Relaxed structures: Sr5Se4Te

Films of Sr5Se4Te with (100) faces were cut to different thicknesses. Each has the bulk's composition, and bare surfaces. Indices refer to the conventional cell of the ordered crystal (I4/m). On the cubic axes of the simpler crystal in which Se and Te aren't told apart, (100) is of the type {310}. The in-plane lattice was held at the bulk's, and all atoms relaxed.

The (100) surface of Sr5Se4Te (I4/m), 5.0 Å film, relaxed in HSE06:
10
Lattice="10.0482 0 0 0 6.3735 0 0 0 16.9559" pbc="T T F"
Se 9.862 0 6.138
Sr 9.873 3.187 6.334
Sr 1.912 0 8.323
Se 2.046 3.187 8.301
Te 5.024 0 8.478
Sr 5.024 3.187 8.478
Sr 8.136 0 8.633
Se 8.002 3.187 8.655
Sr 0.175 3.187 10.622
Se 0.187 0 10.818

The (100) surface of Sr5Se4Te (I4/m), 5.0 Å film, relaxed in PBEsol:
10
Lattice="9.9259 0 0 0 6.2954 0 0 0 16.9559" pbc="T T F"
Se 9.684 0 6.16
Sr 9.7 3.148 6.349
Sr 1.882 0 8.28
Se 2.013 3.148 8.254
Te 4.963 0 8.478
Sr 4.963 3.148 8.478
Sr 8.044 0 8.676
Se 7.913 3.148 8.702
Sr 0.226 3.148 10.607
Se 0.242 0 10.796

The (100) surface of Sr5Se4Te (I4/m), 5.0 Å film, relaxed in r2SCAN:
10
Lattice="10.0553 0 0 0 6.3773 0 0 0 16.9559" pbc="T T F"
Se 9.831 0 6.142
Sr 9.847 3.189 6.329
Sr 1.912 0 8.293
Se 2.044 3.189 8.269
Te 5.028 0 8.478
Sr 5.028 3.189 8.478
Sr 8.144 0 8.663
Se 8.011 3.189 8.686
Sr 0.209 3.189 10.627
Se 0.224 0 10.814

The (100) surface of Sr5Se4Te (I4/m), 9.9 Å film, relaxed in HSE06:
20
Lattice="10.0482 0 0 0 6.3735 0 0 0 21.9189" pbc="T T F"
Se 9.18 0 6.482
Sr 9.257 3.187 6.667
Sr 1.917 0 7.525
Se 2.031 3.187 7.542
Te 5.066 0 8.232
Sr 4.929 3.187 8.586
Sr 8.108 0 9.377
Se 8.01 3.187 9.44
Se 1.024 0 10.466
Sr 0.997 3.187 10.475
Sr 4.028 0 11.444
Se 4 3.187 11.452
Se 7.062 0 12.479
Sr 6.964 3.187 12.542
Sr 0.095 0 13.333
Te 10.006 3.187 13.687
Se 2.993 0 14.377
Sr 3.107 3.187 14.394
Sr 5.816 0 15.252
Se 5.893 3.187 15.437

The (100) surface of Sr5Se4Te (I4/m), 9.9 Å film, relaxed in PBEsol:
20
Lattice="9.9259 0 0 0 6.2954 0 0 0 21.9189" pbc="T T F"
Se 9.045 0 6.542
Sr 9.122 3.148 6.716
Sr 1.889 0 7.562
Se 1.998 3.148 7.583
Te 5.011 0 8.253
Sr 4.869 3.148 8.609
Sr 8.009 0 9.412
Se 7.908 3.148 9.469
Se 1.016 0 10.474
Sr 0.98 3.148 10.486
Sr 3.983 0 11.433
Se 3.947 3.148 11.445
Se 6.981 0 12.45
Sr 6.879 3.148 12.507
Sr 0.094 0 13.31
Te 9.878 3.148 13.666
Se 2.965 0 14.336
Sr 3.074 3.148 14.357
Sr 5.767 0 15.203
Se 5.844 3.148 15.376

The (100) surface of Sr5Se4Te (I4/m), 9.9 Å film, relaxed in r2SCAN:
20
Lattice="10.0553 0 0 0 6.3773 0 0 0 21.9189" pbc="T T F"
Se 9.18 0 6.486
Sr 9.254 3.189 6.661
Sr 1.917 0 7.521
Se 2.027 3.189 7.542
Te 5.072 0 8.228
Sr 4.933 3.189 8.581
Sr 8.114 0 9.384
Se 8.017 3.189 9.445
Se 1.026 0 10.467
Sr 0.996 3.189 10.475
Sr 4.031 0 11.444
Se 4.001 3.189 11.451
Se 7.066 0 12.474
Sr 6.969 3.189 12.535
Sr 0.094 0 13.338
Te 10.011 3.189 13.691
Se 3.001 0 14.377
Sr 3.11 3.189 14.398
Sr 5.829 0 15.258
Se 5.903 3.189 15.433

The (100) surface of Sr5Se4Te (I4/m), 14.9 Å film, relaxed in HSE06:
30
Lattice="10.0482 0 0 0 6.3735 0 0 0 26.882" pbc="T T F"
Se 9.187 0 6.443
Sr 9.266 3.187 6.596
Sr 1.917 0 7.518
Se 2.051 3.187 7.462
Te 5.049 0 8.269
Sr 4.92 3.187 8.58
Sr 8.118 0 9.351
Se 8.019 3.187 9.365
Sr 1.034 3.187 10.365
Se 1.021 0 10.47
Sr 3.997 0 11.499
Se 3.986 3.187 11.487
Se 7.025 0 12.397
Sr 6.957 3.187 12.364
Sr 0 0 13.441
Te 0 3.187 13.441
Se 3.023 0 14.485
Sr 3.091 3.187 14.518
Sr 6.051 0 15.383
Se 6.062 3.187 15.395
Se 9.028 0 16.412
Sr 9.014 3.187 16.517
Sr 1.931 0 17.531
Se 2.029 3.187 17.517
Sr 5.128 3.187 18.302
Te 4.999 0 18.613
Sr 8.131 0 19.364
Se 7.997 3.187 19.42
Sr 0.782 3.187 20.286
Se 0.861 0 20.439

The (100) surface of Sr5Se4Te (I4/m), 14.9 Å film, relaxed in PBEsol:
30
Lattice="9.9259 0 0 0 6.2954 0 0 0 26.882" pbc="T T F"
Se 9.051 0 6.536
Sr 9.131 3.148 6.675
Se 2.021 3.148 7.523
Sr 1.889 0 7.583
Te 4.992 0 8.325
Sr 4.861 3.148 8.635
Sr 8.018 0 9.417
Se 7.919 3.148 9.426
Sr 1.018 3.148 10.399
Se 1.011 0 10.506
Sr 3.95 0 11.518
Se 3.933 3.148 11.508
Se 6.942 0 12.414
Sr 6.871 3.148 12.38
Sr 0 0 13.441
Te 0 3.148 13.441
Se 2.984 0 14.468
Sr 3.055 3.148 14.502
Sr 5.976 0 15.364
Se 5.993 3.148 15.374
Se 8.915 0 16.376
Sr 8.908 3.148 16.483
Sr 1.908 0 17.465
Se 2.007 3.148 17.456
Sr 5.065 3.148 18.247
Te 4.934 0 18.557
Sr 8.037 0 19.299
Se 7.905 3.148 19.359
Sr 0.795 3.148 20.207
Se 0.875 0 20.346

The (100) surface of Sr5Se4Te (I4/m), 14.9 Å film, relaxed in r2SCAN:
30
Lattice="10.0553 0 0 0 6.3773 0 0 0 26.882" pbc="T T F"
Se 9.188 0 6.446
Sr 9.263 3.189 6.588
Sr 1.919 0 7.51
Se 2.048 3.189 7.458
Te 5.056 0 8.262
Sr 4.925 3.189 8.573
Sr 8.124 0 9.355
Se 8.026 3.189 9.369
Sr 1.034 3.189 10.363
Se 1.023 0 10.467
Sr 4 0 11.497
Se 3.989 3.189 11.483
Se 7.03 0 12.398
Sr 6.962 3.189 12.365
Sr 0 0 13.441
Te 0 3.189 13.441
Se 3.026 0 14.484
Sr 3.094 3.189 14.517
Sr 6.055 0 15.385
Se 6.066 3.189 15.399
Se 9.032 0 16.415
Sr 9.022 3.189 16.519
Sr 1.931 0 17.527
Se 2.029 3.189 17.513
Sr 5.13 3.189 18.309
Te 4.999 0 18.62
Sr 8.137 0 19.372
Se 8.008 3.189 19.424
Sr 0.792 3.189 20.294
Se 0.867 0 20.436

The (100) surface of Sr5Se4Te (I4/m), 19.9 Å film, relaxed in HSE06:
40
Lattice="10.0482 0 0 0 6.3735 0 0 0 31.845" pbc="T T F"
Se 9.188 0 6.409
Sr 9.264 3.187 6.571
Se 2.043 3.187 7.449
Sr 1.912 0 7.493
Te 5.05 0 8.22
Sr 4.919 3.187 8.548
Sr 8.117 0 9.311
Se 8.015 3.187 9.34
Se 1.014 0 10.447
Sr 1.023 3.187 10.356
Sr 3.997 0 11.443
Se 3.988 3.187 11.452
Se 7.033 0 12.342
Sr 6.955 3.187 12.352
Sr 10.041 0 13.416
Te 10.037 3.187 13.447
Se 3.032 0 14.417
Sr 3.105 3.187 14.491
Sr 6.085 0 15.291
Se 6.059 3.187 15.399
Se 9.013 0 16.446
Sr 8.987 3.187 16.554
Sr 1.919 0 17.354
Se 1.992 3.187 17.428
Te 5.036 0 18.398
Sr 5.032 3.187 18.429
Sr 8.117 0 19.494
Se 8.04 3.187 19.503
Se 1.036 0 20.393
Sr 1.027 3.187 20.402
Se 4.01 3.187 21.398
Sr 4.001 0 21.489
Se 7.057 0 22.505
Sr 6.956 3.187 22.534
Sr 0.105 0 23.297
Te 10.023 3.187 23.625
Se 2.981 0 24.396
Sr 3.112 3.187 24.352
Sr 5.808 0 25.274
Se 5.884 3.187 25.436

The (100) surface of Sr5Se4Te (I4/m), 19.9 Å film, relaxed in PBEsol:
40
Lattice="9.9259 0 0 0 6.2954 0 0 0 31.845" pbc="T T F"
Se 9.029 0 6.534
Sr 9.105 3.148 6.683
Se 1.989 3.148 7.544
Sr 1.861 0 7.591
Te 4.971 0 8.307
Sr 4.837 3.148 8.634
Sr 7.996 0 9.408
Se 7.893 3.148 9.433
Sr 0.988 3.148 10.422
Se 0.986 0 10.516
Sr 3.934 0 11.494
Se 3.917 3.148 11.505
Se 6.937 0 12.386
Sr 6.855 3.148 12.397
Sr 9.91 0 13.449
Te 9.904 3.148 13.478
Se 2.988 0 14.435
Sr 3.061 3.148 14.507
Sr 6.007 0 15.299
Se 5.986 3.148 15.406
Se 8.903 0 16.439
Sr 8.882 3.148 16.546
Sr 1.902 0 17.338
Se 1.975 3.148 17.41
Te 4.984 0 18.367
Sr 4.979 3.148 18.396
Sr 8.034 0 19.448
Se 7.952 3.148 19.459
Se 1.046 0 20.34
Sr 1.029 3.148 20.351
Se 3.977 3.148 21.329
Sr 3.975 0 21.423
Se 6.995 0 22.412
Sr 6.893 3.148 22.437
Sr 0.126 0 23.211
Te 9.918 3.148 23.538
Se 2.974 0 24.301
Sr 3.102 3.148 24.254
Sr 5.783 0 25.162
Se 5.86 3.148 25.311

The (100) surface of Sr5Se4Te (I4/m), 19.9 Å film, relaxed in r2SCAN:
40
Lattice="10.0553 0 0 0 6.3773 0 0 0 31.845" pbc="T T F"
Se 9.184 0 6.409
Sr 9.256 3.189 6.561
Se 2.035 3.189 7.444
Sr 1.909 0 7.483
Te 5.052 0 8.211
Sr 4.919 3.189 8.539
Sr 8.118 0 9.313
Se 8.018 3.189 9.342
Se 1.013 0 10.442
Sr 1.02 3.189 10.352
Sr 3.997 0 11.44
Se 3.987 3.189 11.446
Se 7.035 0 12.341
Sr 6.957 3.189 12.349
Sr 10.046 0 13.414
Te 10.042 3.189 13.444
Se 3.033 0 14.416
Sr 3.106 3.189 14.488
Sr 6.088 0 15.292
Se 6.063 3.189 15.399
Se 9.02 0 16.446
Sr 8.995 3.189 16.553
Sr 1.922 0 17.357
Se 1.995 3.189 17.429
Te 5.041 0 18.401
Sr 5.037 3.189 18.431
Sr 8.126 0 19.496
Se 8.048 3.189 19.504
Se 1.041 0 20.399
Sr 1.031 3.189 20.405
Se 4.014 3.189 21.403
Sr 4.008 0 21.494
Se 7.065 0 22.503
Sr 6.965 3.189 22.532
Sr 0.109 0 23.306
Te 10.031 3.189 23.634
Se 2.993 0 24.401
Sr 3.119 3.189 24.362
Sr 5.827 0 25.284
Se 5.899 3.189 25.436
